Relaxed structures: Ni4Au3

In Ni4Au3, the spins of the Ni atoms were started parallel, alternating in sign from one plane of Ni to the next, or absent. The atoms, the lattice and the sizes of the moments relaxed in each state.

Ni4Au3 (I4/mmm), spins ferromagnetic, relaxed in r2SCAN:
{"group": "I4/mmm", "cell": {"a": 2.784, "c": 24.552}, "sites": [["Au", "2a", 0, 0, 0], ["Au", "4e", 0, 0, 0.296], ["Ni", "4e", 0, 0, 0.1298], ["Ni", "4e", 0, 0, 0.4254]]}

Ni4Au3 (I4/mmm), spins ferromagnetic, relaxed in PBEsol:
{"group": "I4/mmm", "cell": {"a": 2.77, "c": 24.2}, "sites": [["Au", "2a", 0, 0, 0], ["Au", "4e", 0, 0, 0.2954], ["Ni", "4e", 0, 0, 0.1305], ["Ni", "4e", 0, 0, 0.4257]]}

Ni4Au3 (I4/mmm), spins ferromagnetic, relaxed in r2SCAN+rVV10:
{"group": "I4/mmm", "cell": {"a": 2.775, "c": 24.347}, "sites": [["Au", "2a", 0, 0, 0], ["Au", "4e", 0, 0, 0.2957], ["Ni", "4e", 0, 0, 0.13], ["Ni", "4e", 0, 0, 0.4254]]}

Ni4Au3 (I4/mmm), no spin, relaxed in r2SCAN:
{"group": "I4/mmm", "cell": {"a": 2.928, "c": 22.004}, "sites": [["Au", "2a", 0, 0, 0], ["Au", "4e", 0, 0, 0.2971], ["Ni", "4e", 0, 0, 0.1277], ["Ni", "4e", 0, 0, 0.4247]]}

Ni4Au3 (I4/mmm), no spin, relaxed in PBEsol:
{"group": "I4/mmm", "cell": {"a": 2.837, "c": 22.964}, "sites": [["Au", "2a", 0, 0, 0], ["Au", "4e", 0, 0, 0.296], ["Ni", "4e", 0, 0, 0.1295], ["Ni", "4e", 0, 0, 0.4255]]}

Ni4Au3 (I4/mmm), no spin, relaxed in r2SCAN+rVV10:
{"group": "I4/mmm", "cell": {"a": 2.909, "c": 21.976}, "sites": [["Au", "2a", 0, 0, 0], ["Au", "4e", 0, 0, 0.2968], ["Ni", "4e", 0, 0, 0.1281], ["Ni", "4e", 0, 0, 0.4249]]}
